Relaxed structures: FeF4

A uniaxial stress strained FeF4 along [100]. Positive strain is tensile. The atoms and the rest of the lattice relaxed, so that the only stress is the imposed one.

FeF4 (Cmmm), -0.75% uniaxial strain along [100], spin-polarized, not the ground state, relaxed in r2SCAN+rVV10 (our DFT code) (doubtful: two programs disagree under rVV10):
{"group": "Cmmm", "cell": {"a": 5.84, "b": 6.882, "c": 3.001}, "sites": [["F", "4h", 0.2088, 0, 0.5], ["F", "4i", 0, 0.2474, 0], ["Fe", "2a", 0, 0, 0]]}

FeF4 (Cmmm), -0.75% uniaxial strain along [100], spin-polarized, not the ground state, relaxed in rVV10 (our DFT code) (doubtful: two programs disagree under rVV10):
{"group": "Cmmm", "cell": {"a": 5.931, "b": 6.961, "c": 3.063}, "sites": [["F", "4h", 0.2092, 0, 0.5], ["F", "4i", 0, 0.2481, 0], ["Fe", "2a", 0, 0, 0]]}

FeF4 (Cmmm), +0.75% uniaxial strain along [100], spin-polarized, not the ground state, relaxed in r2SCAN+rVV10 (our DFT code) (doubtful: two programs disagree under rVV10):
{"group": "Cmmm", "cell": {"a": 5.928, "b": 6.774, "c": 3.002}, "sites": [["F", "4h", 0.2056, 0, 0.5], ["F", "4i", 0, 0.2513, 0], ["Fe", "2a", 0, 0, 0]]}

FeF4 (Cmmm), +0.75% uniaxial strain along [100], spin-polarized, not the ground state, relaxed in rVV10 (our DFT code) (doubtful: two programs disagree under rVV10):
{"group": "Cmmm", "cell": {"a": 6.021, "b": 6.856, "c": 3.064}, "sites": [["F", "4h", 0.206, 0, 0.5], ["F", "4i", 0, 0.2519, 0], ["Fe", "2a", 0, 0, 0]]}

FeF4 (Cmmm), +1.5% uniaxial strain along [100], spin-polarized, not the ground state, relaxed in r2SCAN+rVV10 (our DFT code) (doubtful: two programs disagree under rVV10):
{"group": "Cmmm", "cell": {"a": 5.972, "b": 6.719, "c": 3.002}, "sites": [["F", "4h", 0.204, 0, 0.5], ["F", "4i", 0, 0.2534, 0], ["Fe", "2a", 0, 0, 0]]}

FeF4 (Cmmm), +1.5% uniaxial strain along [100], spin-polarized, not the ground state, relaxed in rVV10 (VASP) (doubtful: two programs disagree under rVV10):
{"group": "Cmmm", "cell": {"a": 5.968, "b": 6.761, "c": 3.066}, "sites": [["F", "4h", 0.208, 0, 0.5], ["F", "4i", 0, 0.257, 0], ["Fe", "2a", 0, 0, 0]]}

FeF4 (Cmmm), +1.5% uniaxial strain along [100], other dimensions held, spin-polarized, not the ground state, relaxed in r2SCAN+rVV10 (our DFT code) (doubtful: two programs disagree under rVV10):
{"group": "Cmmm", "cell": {"a": 5.972, "b": 6.844, "c": 3.0}, "sites": [["F", "4h", 0.2043, 0, 0.5], ["F", "4i", 0, 0.2488, 0], ["Fe", "2a", 0, 0, 0]]}

FeF4 (Cmmm), +1.5% uniaxial strain along [100], other dimensions held, spin-polarized, not the ground state, relaxed in rVV10 (our DFT code) (doubtful: two programs disagree under rVV10):
{"group": "Cmmm", "cell": {"a": 6.066, "b": 6.931, "c": 3.062}, "sites": [["F", "4h", 0.2048, 0, 0.5], ["F", "4i", 0, 0.2492, 0], ["Fe", "2a", 0, 0, 0]]}
